Cubic Ta12IrRh3 from first principles

This crystal was built from Ta3Ir (Pm-3n) by replacing 75% of the Ir by Rh in an ordered pattern.

The geometry is from r2SCAN (VASP, 450 eV cutoff) under symmetry constraints. Single-point runs followed with OFR2 (VASP). Values from PBEsol (Quantum ESPRESSO) and the machine-learned potential PET-OMat-S follow a separate relaxation.

Computing times, on virtual CPUs of a shared Intel Xeon server
Method | k-points | One run
r2SCAN (VASP) | 6×6×6 | not given
PBEsol (Quantum ESPRESSO) | 6×6×6 | 3.3 min on 8 CPUs
OFR2 (VASP) | 6×6×6 | not given
PET-OMat-S | n/a | under 1 s on 1 CPU
One run is the wall time to compute the 16-atom cell from scratch, at fixed geometry with those k-points, plus any analysis of its bands, orbitals and charges, which differs between methods.

OFR2 is an orbital-free form of r2SCAN, made for metals, which takes the density's Laplacian in place of the kinetic energy density. The density of states is a broadened average over interpolated bands, and can be 20% or more from the value at the Fermi level itself.

The crystal is cubic, Fm-3 (No. 202), with a = 10.288 Å. Its sites are Ta 48h (0, 0.2497, 0.1249); Rh 8c (1/4, 1/4, 1/4), 4b (0, 0, 1/2); Ir 4a (0, 0, 0).

At 0 K, PET-OMat-S finds no imaginary vibration at the zone centre.

Method | Formation energy (eV/atom) | Volume per atom (Å³) | Bulk modulus (GPa) | Density of states within 0.4 eV of E_F (states/eV per atom)
r2SCAN | −0.404 | 17.01 | n/a | 0.56
PBEsol | −0.367 | 16.66 | n/a | 0.64
PET-OMat-S | −0.367 | 17.24 | 213 | n/a
OFR2 | n/a | n/a | n/a | 0.62

It has no band gap in r2SCAN, and the states at the Fermi level are mainly Ta d.